Relaxed structures: FeCo3

One point defect at a time was put into FeCo3: Fe vacancy; Co vacancy (next to 12 Co); Co vacancy (next to 9 Co and 3 Fe). The perfect cell has 36 atoms. Its lattice was held, and the atoms relaxed.

A neutral Fe vacancy in FeCo3 (R-3m), 36-atom cell, spin-polarized, relaxed in PBEsol:
{"group": "C2/m", "cell": {"a": 12.81, "b": 7.396, "c": 8.176, "beta": 100.03}, "sites": [["Co", "2b", 0, 0.5, 0], ["Co", "4g", 0, 0.1669, 0], ["Co", "4i", 0.0818, 0, 0.2504], ["Co", "4i", 0.0828, 0.5, 0.7511], ["Co", "4i", 0.1668, 0, 0.0033], ["Co", "4i", 0.25, 0, 0.7543], ["Co", "8j", 0.0826, 0.3325, 0.2459], ["Co", "8j", 0.0828, 0.1643, 0.7505], ["Co", "8j", 0.1663, 0.3328, 0.998], ["Co", "8j", 0.2494, 0.1676, 0.2488], ["Fe", "4h", 0, 0.3257, 0.5], ["Fe", "4i", 0.1664, 0.5, 0.4978], ["Fe", "8j", 0.1634, 0.1632, 0.4999]]}

A neutral Fe vacancy in FeCo3 (R-3m), 36-atom cell, spin-polarized, relaxed in r2SCAN:
{"group": "C2/m", "cell": {"a": 12.995, "b": 7.503, "c": 8.324, "beta": 99.99}, "sites": [["Co", "2b", 0, 0.5, 0], ["Co", "4g", 0, 0.1663, 0], ["Co", "4i", 0.0816, 0, 0.2479], ["Co", "4i", 0.0826, 0.5, 0.75], ["Co", "4i", 0.1671, 0, 0.0039], ["Co", "4i", 0.25, 0.5, 0.242], ["Co", "8j", 0.0823, 0.332, 0.2431], ["Co", "8j", 0.0829, 0.164, 0.753], ["Co", "8j", 0.1666, 0.3331, 0.9976], ["Co", "8j", 0.2495, 0.1682, 0.2498], ["Fe", "4h", 0, 0.3237, 0.5], ["Fe", "4i", 0.1662, 0.5, 0.495], ["Fe", "8j", 0.1621, 0.1619, 0.5002]]}

A neutral Co vacancy (next to 12 Co) in FeCo3 (R-3m), 36-atom cell, spin-polarized, relaxed in PBEsol:
{"group": "C2/m", "cell": {"a": 12.81, "b": 7.396, "c": 8.176, "beta": 100.03}, "sites": [["Co", "4g", 0, 0.3327, 0], ["Co", "4i", 0.0822, 0, 0.7566], ["Co", "4i", 0.0827, 0.5, 0.2472], ["Co", "4i", 0.1668, 0.5, 0.0001], ["Co", "4i", 0.2496, 0, 0.2476], ["Co", "8j", 0.0815, 0.1637, 0.2431], ["Co", "8j", 0.0837, 0.3331, 0.7534], ["Co", "8j", 0.1664, 0.1664, 0.0001], ["Co", "8j", 0.25, 0.1671, 0.7523], ["Fe", "2d", 0, 0.5, 0.5], ["Fe", "4h", 0, 0.1674, 0.5], ["Fe", "4i", 0.1665, 0, 0.5009], ["Fe", "8j", 0.1662, 0.3329, 0.4983]]}

A neutral Co vacancy (next to 12 Co) in FeCo3 (R-3m), 36-atom cell, spin-polarized, relaxed in r2SCAN:
{"group": "C2/m", "cell": {"a": 12.995, "b": 7.503, "c": 8.324, "beta": 99.99}, "sites": [["Co", "4g", 0, 0.3322, 0], ["Co", "4i", 0.0824, 0.5, 0.2446], ["Co", "4i", 0.0826, 0, 0.758], ["Co", "4i", 0.1666, 0.5, 0], ["Co", "4i", 0.2491, 0, 0.2446], ["Co", "8j", 0.081, 0.1636, 0.2401], ["Co", "8j", 0.0839, 0.3329, 0.7555], ["Co", "8j", 0.1659, 0.1659, 0.9997], ["Co", "8j", 0.2495, 0.3329, 0.2456], ["Fe", "2d", 0, 0.5, 0.5], ["Fe", "4h", 0, 0.167, 0.5], ["Fe", "4i", 0.1665, 0, 0.4988], ["Fe", "8j", 0.1662, 0.3331, 0.4985]]}

A neutral Co vacancy (next to 9 Co and 3 Fe) in FeCo3 (R-3m), 36-atom cell, spin-polarized, relaxed in PBEsol:
35
Lattice="3.6978 6.4048 0 7.3956 0 0 -1.2326 -0.7116 -8.0507" pbc="T T T"
Co 1.229 -0.71 -8.047
Co 0 1.419 -8.047
Co -0.005 -0.003 -6.061
Co 2.473 -0.001 -6.085
Co 1.235 2.142 -6.085
Co 3.698 2.135 -6.069
Co 6.161 2.133 -6.063
Co 4.928 4.269 -6.063
Co 7.4 4.272 -6.062
Co 4.932 0 -6.043
Co 2.466 4.271 -6.043
Fe 1.234 0.712 -4.029
Fe 3.697 0.711 -4.025
Fe 6.163 0.699 -3.978
Fe 2.465 2.846 -4.025
Fe 4.926 2.844 -4.033
Fe 7.402 2.845 -4.036
Fe 3.687 4.988 -3.978
Fe 6.165 4.988 -4.036
Fe 8.64 4.988 -3.971
Co 2.464 1.422 -1.998
Co 4.93 1.417 -1.992
Co 7.394 1.417 -1.99
Co 3.692 3.561 -1.992
Co 6.162 3.557 -2
Co 8.631 3.558 -1.99
Co 4.925 5.695 -1.99
Co 7.396 5.696 -1.99
Co 3.698 2.135 -0.003
Co 6.163 2.126 -0.005
Co 4.922 4.275 -0.005
Co 7.402 4.273 -0.002
Co 9.863 4.281 -0.021
Co 8.639 6.401 -0.021
Co 11.086 6.401 -0.014

A neutral Co vacancy (next to 9 Co and 3 Fe) in FeCo3 (R-3m), 36-atom cell, spin-polarized, relaxed in r2SCAN:
35
Lattice="3.7514 6.4976 0 7.5028 0 0 -1.2505 -0.722 -8.1975" pbc="T T T"
Co -0.001 -0.001 -6.179
Co 2.504 0.003 -6.215
Co 5.005 -0.001 -6.16
Co 1.255 2.167 -6.215
Co 3.75 2.165 -6.2
Co 6.251 2.165 -6.19
Co 2.502 4.335 -6.16
Co 5.001 4.331 -6.19
Co 7.506 4.333 -6.187
Fe 1.247 0.72 -4.11
Fe 3.756 0.719 -4.101
Fe 2.501 2.893 -4.101
Fe 4.997 2.885 -4.104
Fe 7.512 2.885 -4.11
Fe 6.254 5.064 -4.11
Fe 6.255 0.706 -4.042
Fe 3.739 5.064 -4.042
Fe 8.772 5.064 -4.035
Co 2.498 1.442 -2.024
Co 5.003 1.428 -2.014
Co 7.497 1.426 -2.013
Co 3.738 3.619 -2.014
Co 6.25 3.608 -2.021
Co 8.761 3.617 -2.01
Co 4.984 5.78 -2.013
Co 7.513 5.779 -2.01
Co 2.499 0.002 -0.001
Co 1.251 2.163 -0.001
Co 3.749 2.165 -0.011
Co 6.252 2.159 -0.007
Co 4.996 4.335 -0.007
Co 7.505 4.333 -0.005
Co 10.005 4.341 -0.016
Co 8.762 6.494 -0.016
Co 11.247 6.494 -0.002
